Relaxed structures: BiNbO4

In BiNbO4, every Bi atom was replaced by As or Sb. Each began in the structure of BiNbO4, and the atoms and the lattice relaxed within its symmetry.

SbNbO4 (P-4m2), unstable to distortion according to a learned potential, relaxed in PBEsol (GPAW):
{"group": "P-4m2", "cell": {"a": 3.558, "c": 5.387}, "sites": [["Nb", "1a", 0, 0, 0], ["O", "2g", 0, 0.5, 0.1816], ["O", "2g", 0, 0.5, 0.7374], ["Sb", "1c", 0.5, 0.5, 0.5]]}
